Relaxed structures: InGa3Se3S

In InGa3Se3S, one Se atom in 12 (site 1 of 3) was replaced by P, As or I. All runs used one cell of 32 atoms, in which the atoms and the lattice relaxed.

InGa3Se3S (P3m1), relaxed in PBE+D3(BJ):
{"group": "P3m1", "cell": {"a": 3.794, "c": 16.126}, "sites": [["Ga", "1b", "1/3", "2/3", 0.8315], ["Ga", "1c", "2/3", "1/3", 0.1753], ["Ga", "1c", "2/3", "1/3", 0.3268], ["In", "1b", "1/3", "2/3", 0.6688], ["S", "1c", "2/3", "1/3", 0.5921], ["Se", "1b", "1/3", "2/3", 0.1027], ["Se", "1b", "1/3", "2/3", 0.3988], ["Se", "1c", "2/3", "1/3", 0.904]]}

P substituting for Se (site 1 of 3) in InGa3Se3S (P3m1), 1 in 12, spin-polarized, relaxed in PBE+D3(BJ):
{"group": "P3m1", "cell": {"a": 7.613, "c": 15.793}, "sites": [["Ga", "1a", 0, 0, 0.1683], ["Ga", "1c", "2/3", "1/3", 0.6703], ["Ga", "1c", "2/3", "1/3", 0.8251], ["Ga", "3d", 0.0004, 0.5002, 0.1682], ["Ga", "3d", 0.1576, 0.3151, 0.6673], ["Ga", "3d", 0.1662, 0.3323, 0.8231], ["In", "1a", 0, 0, 0.3345], ["In", "3d", 0.0007, 0.5004, 0.3345], ["P", "1a", 0, 0, 0.6004], ["S", "1c", "2/3", "1/3", 0.4112], ["S", "3d", 0.1664, 0.3327, 0.412], ["Se", "1a", 0, 0, 0.8982], ["Se", "1c", "2/3", "1/3", 0.0949], ["Se", "3d", 0.001, 0.5005, 0.8973], ["Se", "3d", 0.0018, 0.5009, 0.6019], ["Se", "3d", 0.1666, 0.3332, 0.0947]]}

As substituting for Se (site 1 of 3) in InGa3Se3S (P3m1), 1 in 12, spin-polarized, relaxed in PBE+D3(BJ):
{"group": "P3m1", "cell": {"a": 7.635, "c": 15.814}, "sites": [["As", "1a", 0, 0, 0.5938], ["Ga", "1a", 0, 0, 0.1677], ["Ga", "1c", "2/3", "1/3", 0.671], ["Ga", "1c", "2/3", "1/3", 0.8258], ["Ga", "3d", 0.0003, 0.5002, 0.168], ["Ga", "3d", 0.1594, 0.3188, 0.6684], ["Ga", "3d", 0.1663, 0.3326, 0.824], ["In", "1a", 0, 0, 0.3335], ["In", "3d", 0.0004, 0.5002, 0.3341], ["S", "1c", "2/3", "1/3", 0.4107], ["S", "3d", 0.1663, 0.3325, 0.411], ["Se", "1a", 0, 0, 0.8984], ["Se", "1c", "2/3", "1/3", 0.0951], ["Se", "3d", 0.0007, 0.5004, 0.8978], ["Se", "3d", 0.0019, 0.501, 0.6032], ["Se", "3d", 0.1667, 0.3335, 0.0948]]}

I substituting for Se (site 1 of 3) in InGa3Se3S (P3m1), 1 in 12, relaxed in PBE+D3(BJ):
{"group": "P3m1", "cell": {"a": 7.657, "c": 16.08}, "sites": [["Ga", "1a", 0, 0, 0.1654], ["Ga", "1c", "2/3", "1/3", 0.6738], ["Ga", "1c", "2/3", "1/3", 0.827], ["Ga", "3d", 0.1688, 0.3375, 0.8303], ["Ga", "3d", 0.1834, 0.3669, 0.6777], ["Ga", "3d", 0.5003, 0.0006, 0.1662], ["I", "1a", 0, 0, 0.5937], ["In", "1a", 0, 0, 0.3288], ["In", "3d", 0.5005, 0.001, 0.3301], ["S", "1c", "2/3", "1/3", 0.4077], ["S", "3d", 0.1664, 0.3328, 0.406], ["Se", "1a", 0, 0, 0.8975], ["Se", "1c", "2/3", "1/3", 0.094], ["Se", "3d", 0.1669, 0.3337, 0.0944], ["Se", "3d", 0.5016, 0.0032, 0.5983], ["Se", "3d", 0.5017, 0.0034, 0.9009]]}
